Relaxed structures: NbCo

Films of NbCo with (10-10) faces were cut to different thicknesses. Each has the bulk's composition, and bare surfaces. The in-plane lattice was held at the bulk's, and all atoms relaxed.

NbCo (P63/mmc), relaxed in PBEsol:
{"group": "P6_3/mmc", "cell": {"a": 4.965, "c": 7.687}, "sites": [["Co", "6h", 0.1775, 0.3551, 0.75], ["Nb", "2a", 0, 0, 0], ["Nb", "4f", "1/3", "2/3", 0.0654]]}

The (10-10) surface of NbCo (P63/mmc), 4.3 Å film, spin-polarized, relaxed in PBEsol:
12
Lattice="4.9654 0 0 0 7.6864 0 0 0 16.0531" pbc="T T F"
Co 2.483 1.922 6.56
Nb 0 0.516 6.743
Nb 0 3.327 6.743
Co 1.145 5.765 7.352
Co 3.82 5.765 7.352
Nb 2.483 0 8.027
Nb 2.483 3.843 8.027
Co 1.145 1.922 8.701
Co 3.82 1.922 8.701
Nb 0 4.359 9.311
Nb 0 7.17 9.311
Co 2.483 5.765 9.493

The (10-10) surface of NbCo (P63/mmc), 4.3 Å film, spin-polarized, relaxed in r2SCAN (doubtful):
12
Lattice="5.0054 0 0 0 7.7009 0 0 0 16.0531" pbc="T T F"
Co 2.503 1.925 6.39
Nb 0 0.522 6.698
Nb 0 3.328 6.698
Co 1.148 5.776 7.367
Co 3.858 5.776 7.367
Nb 2.503 0 8.027
Nb 2.503 3.85 8.027
Co 1.148 1.925 8.686
Co 3.858 1.925 8.686
Nb 0 4.373 9.355
Nb 0 7.179 9.355
Co 2.503 5.776 9.663

The (10-10) surface of NbCo (P63/mmc), 8.6 Å film, relaxed in PBEsol:
24
Lattice="4.9654 0 0 0 7.6864 0 0 0 20.3531" pbc="T T F"
Co 2.483 1.922 6.604
Nb 0 0.641 6.742
Nb 0 3.202 6.742
Co 1.076 5.765 7.444
Co 3.889 5.765 7.444
Nb 2.483 3.889 7.905
Nb 2.483 7.641 7.905
Co 1.202 1.922 8.81
Co 3.763 1.922 8.81
Nb 0 4.283 9.499
Co 2.483 5.765 9.537
Nb 0 7.247 9.499
Co 0 1.922 10.816
Nb 2.483 0.44 10.854
Nb 2.483 3.404 10.854
Co 1.281 5.765 11.543
Co 3.685 5.765 11.543
Nb 0 0.046 12.449
Nb 0 3.798 12.449
Co 1.407 1.922 12.909
Co 3.559 1.922 12.909
Nb 2.483 4.485 13.612
Nb 2.483 7.045 13.612
Co 0 5.765 13.75

The (10-10) surface of NbCo (P63/mmc), 8.6 Å film, relaxed in r2SCAN:
24
Lattice="5.0054 0 0 0 7.7009 0 0 0 20.3531" pbc="T T F"
Co 2.503 1.925 6.598
Nb 0 0.65 6.704
Nb 0 3.201 6.704
Co 1.07 5.776 7.428
Co 3.935 5.776 7.428
Nb 2.503 3.905 7.892
Nb 2.503 7.646 7.892
Co 1.211 1.925 8.801
Co 3.794 1.925 8.801
Nb 0 4.293 9.497
Co 2.503 5.776 9.535
Nb 0 7.259 9.497
Co 0 1.925 10.818
Nb 2.503 0.442 10.856
Nb 2.503 3.408 10.856
Co 1.291 5.776 11.552
Co 3.714 5.776 11.552
Nb 0 0.055 12.461
Nb 0 3.796 12.461
Co 1.432 1.925 12.925
Co 3.573 1.925 12.925
Nb 2.503 4.5 13.649
Nb 2.503 7.051 13.649
Co 0 5.776 13.756

The (10-10) surface of NbCo (P63/mmc), 12.9 Å film, relaxed in PBEsol:
36
Lattice="4.9654 0 0 0 7.6864 0 0 0 24.6532" pbc="T T F"
Co 2.483 1.922 6.608
Nb 0 0.643 6.733
Nb 0 3.2 6.733
Co 1.081 5.765 7.433
Co 3.884 5.765 7.433
Nb 2.483 3.885 7.925
Nb 2.483 7.645 7.925
Co 1.195 1.922 8.808
Co 3.771 1.922 8.808
Nb 0 4.313 9.479
Co 2.483 5.765 9.55
Nb 0 7.217 9.479
Co 0 1.922 10.807
Nb 2.483 0.484 10.873
Nb 2.483 3.359 10.873
Co 1.323 5.765 11.572
Co 3.642 5.765 11.572
Nb 0 0 12.327
Nb 0 3.843 12.327
Co 1.323 1.922 13.081
Co 3.642 1.922 13.081
Nb 2.483 4.327 13.78
Co 0 5.765 13.847
Nb 2.483 7.202 13.78
Co 2.483 1.922 15.103
Nb 0 0.469 15.174
Nb 0 3.374 15.174
Co 1.195 5.765 15.845
Co 3.771 5.765 15.845
Nb 2.483 0.042 16.728
Nb 2.483 3.802 16.728
Co 1.081 1.922 17.22
Co 3.884 1.922 17.22
Nb 0 4.487 17.921
Nb 0 7.043 17.921
Co 2.483 5.765 18.046

The (10-10) surface of NbCo (P63/mmc), 12.9 Å film, relaxed in r2SCAN:
36
Lattice="5.0054 0 0 0 7.7009 0 0 0 24.6532" pbc="T T F"
Co 2.503 1.925 6.581
Nb 0 0.654 6.672
Nb 0 3.197 6.672
Co 1.073 5.776 7.402
Co 3.932 5.776 7.402
Nb 2.503 3.901 7.896
Nb 2.503 7.651 7.896
Co 1.201 1.925 8.777
Co 3.804 1.925 8.777
Nb 0 4.319 9.459
Co 2.503 5.776 9.531
Nb 0 7.232 9.459
Co 0 1.925 10.79
Nb 2.503 0.502 10.863
Nb 2.503 3.349 10.863
Co 1.336 5.776 11.56
Co 3.669 5.776 11.56
Nb 0 0 12.327
Nb 0 3.85 12.327
Co 1.336 1.925 13.093
Co 3.669 1.925 13.093
Nb 2.503 4.352 13.791
Nb 2.503 7.199 13.791
Co 0 5.776 13.864
Co 2.503 1.925 15.122
Nb 0 0.469 15.194
Nb 0 3.382 15.194
Co 1.201 5.776 15.876
Co 3.804 5.776 15.876
Nb 2.503 0.05 16.757
Nb 2.503 3.8 16.757
Co 1.073 1.925 17.251
Co 3.932 1.925 17.251
Nb 0 4.504 17.982
Nb 0 7.047 17.982
Co 2.503 5.776 18.072
